Relaxed structures: Hf3O

In Hf3O, one O atom in 6 was replaced by N or F. All runs used one cell of 24 atoms, in which the atoms and the lattice relaxed.

Hf3O (P6322), relaxed in r2SCAN:
{"group": "P6_322", "cell": {"a": 5.57, "c": 5.1}, "sites": [["Hf", "6g", 0, 0.3365, 0.5], ["O", "2d", "1/3", "2/3", 0.75]]}

Hf3O (P6322), relaxed in PBEsol:
{"group": "P6_322", "cell": {"a": 5.52, "c": 5.081}, "sites": [["Hf", "6g", 0, 0.3361, 0.5], ["O", "2d", "1/3", "2/3", 0.75]]}

Hf3O (P6322), relaxed in HSE06:
{"group": "P6_322", "cell": {"a": 5.585, "c": 5.104}, "sites": [["Hf", "6g", 0, 0.3367, 0.5], ["O", "2d", "1/3", "2/3", 0.75]]}

Hf3O (P6322), relaxed in HISS:
{"group": "P6_322", "cell": {"a": 5.583, "c": 5.088}, "sites": [["Hf", "6g", 0, 0.3367, 0.5], ["O", "2d", "1/3", "2/3", 0.75]]}

N substituting for O in Hf3O (P6322), 1 in 6, relaxed in r2SCAN:
{"group": "R32", "cell": {"a": 9.643, "c": 15.34}, "sites": [["Hf", "18f", 0.1074, 0.2179, 0.083], ["Hf", "18f", 0.1085, 0.2208, 0.7501], ["Hf", "18f", 0.1086, 0.2215, 0.4166], ["N", "3a", 0, 0, 0], ["O", "6c", 0, 0, 0.3338], ["O", "9e", 0, 0.3327, 0.5]]}

N substituting for O in Hf3O (P6322), 1 in 6, relaxed in PBEsol:
{"group": "R32", "cell": {"a": 9.557, "c": 15.279}, "sites": [["Hf", "18f", 0.1078, 0.2182, 0.083], ["Hf", "18f", 0.1087, 0.2208, 0.75], ["Hf", "18f", 0.1088, 0.2216, 0.4165], ["N", "3a", 0, 0, 0], ["O", "6c", 0, 0, 0.3338], ["O", "9e", 0, 0.3327, 0.5]]}

N substituting for O in Hf3O (P6322), 1 in 6, relaxed in HSE06:
{"group": "R32", "cell": {"a": 9.667, "c": 15.355}, "sites": [["Hf", "18f", 0.1072, 0.2176, 0.083], ["Hf", "18f", 0.1084, 0.2208, 0.7501], ["Hf", "18f", 0.1084, 0.2215, 0.4166], ["N", "3a", 0, 0, 0], ["O", "6c", 0, 0, 0.3338], ["O", "9e", 0, 0.3325, 0.5]]}

F substituting for O in Hf3O (P6322), 1 in 6, relaxed in r2SCAN:
{"group": "R32", "cell": {"a": 9.691, "c": 15.307}, "sites": [["F", "3a", 0, 0, 0], ["Hf", "18f", 0.1033, 0.5519, 0.752], ["Hf", "18f", 0.108, 0.2212, 0.7502], ["Hf", "18f", 0.1086, 0.2197, 0.4164], ["O", "6c", 0, 0, 0.3324], ["O", "9e", 0, 0.3333, 0.5]]}

F substituting for O in Hf3O (P6322), 1 in 6, relaxed in PBEsol:
{"group": "R32", "cell": {"a": 9.604, "c": 15.249}, "sites": [["F", "3a", 0, 0, 0], ["Hf", "18f", 0.103, 0.5522, 0.752], ["Hf", "18f", 0.1083, 0.2214, 0.7503], ["Hf", "18f", 0.1088, 0.2198, 0.4164], ["O", "6c", 0, 0, 0.3324], ["O", "9e", 0, 0.3332, 0.5]]}

F substituting for O in Hf3O (P6322), 1 in 6, relaxed in HSE06:
{"group": "R32", "cell": {"a": 9.72, "c": 15.322}, "sites": [["F", "3a", 0, 0, 0], ["Hf", "18f", 0.1031, 0.5515, 0.7522], ["Hf", "18f", 0.1078, 0.221, 0.7504], ["Hf", "18f", 0.1084, 0.2195, 0.4165], ["O", "6c", 0, 0, 0.3324], ["O", "9e", 0, 0.3331, 0.5]]}

F substituting for O in Hf3O (P6322), 1 in 6, relaxed in HISS:
{"group": "R32", "cell": {"a": 9.715, "c": 15.276}, "sites": [["F", "3a", 0, 0, 0], ["Hf", "18f", 0.1034, 0.5515, 0.7521], ["Hf", "18f", 0.1078, 0.221, 0.7503], ["Hf", "18f", 0.1084, 0.2195, 0.4165], ["O", "6c", 0, 0, 0.3324], ["O", "9e", 0, 0.3332, 0.5]]}
